Crystal record: Sr2CoVO6 (Fm-3m)

This crystal was built from Sr2CoNbO6 (Fm-3m) by replacing Nb by V.

We optimised the atoms and lattice with plane-wave HSE06 in VASP, keeping the symmetry. We then ran RPA@r2SCAN (VASP) on the result. For comparison we relaxed it with r2SCAN (VASP).

Computing times, on virtual CPUs of a shared Intel Xeon server
Method | k-points | One run
HSE06 (VASP) | 3×3×3 | not given
r2SCAN (VASP) | 7×7×7 | not given
MS2 (GPAW) | 7×7×7 | 5.4 min on 2 CPUs
HSE12 (VASP) | 4×4×4 | not given
RPA@r2SCAN (VASP) | n/a | not given
One run is the wall time to compute the 10-atom cell from scratch, at fixed geometry with those k-points, plus any analysis of its bands, orbitals and charges, which differs between methods. Semilocal runs correct the energies, forces and stresses of HSE06 (VASP) for a coarse k-mesh, and a single run's time leaves them out. The RPA's time for a cell covers about twenty starts of its program, on the primitive cell and several k-meshes, which count as one run.

The properties listed below are for a state with no moment on Co. The RPA's numerical error is about 5 meV per atom in a crystal with a clear gap and 15 in one without, or at times three times that, so it doesn't resolve smaller differences. Its formation energies count from magnetic elements whose own energies can be 0.1 to 0.2 eV per atom off. The HSE06 k-mesh is coarse, which can put its gap about 0.05 eV off.

data_Sr2CoVO6
_symmetry_space_group_name_H-M 'Fm-3m'
_symmetry_Int_Tables_number 225
_cell_length_a 7.56
_cell_length_b 7.56
_cell_length_c 7.56
_cell_angle_alpha 90
_cell_angle_beta 90
_cell_angle_gamma 90
loop_
_atom_site_label
_atom_site_fract_x
_atom_site_fract_y
_atom_site_fract_z
O1 0 0 0.2534
Co1 0 0 0
Sr1 0.25 0.25 0.25
V1 0 0 0.5

Band gap (eV): HSE06 gives 2.63, r2SCAN gives 0.84
Formation energy (eV/atom): HSE06 gives −2.452, r2SCAN gives −2.623, RPA@r2SCAN gives −2.497
Volume per atom (Å³): HSE06 gives 10.80, r2SCAN gives 10.91

In HSE06 the conduction edge is mainly Co d and V d. Local-orbital LDA in the program SIESTA disagrees on the band gap, giving 0.05 eV. All-electron LDA (VWN) in the program FLEUR disagrees on the band gap, giving 0.06 eV. PBEsol+DMFT in the program w2dynamics has no result, as its Monte Carlo chains stayed in different states.

At 0 K, vdW-DF3-opt2 in the program Quantum ESPRESSO finds no imaginary vibration at the zone centre.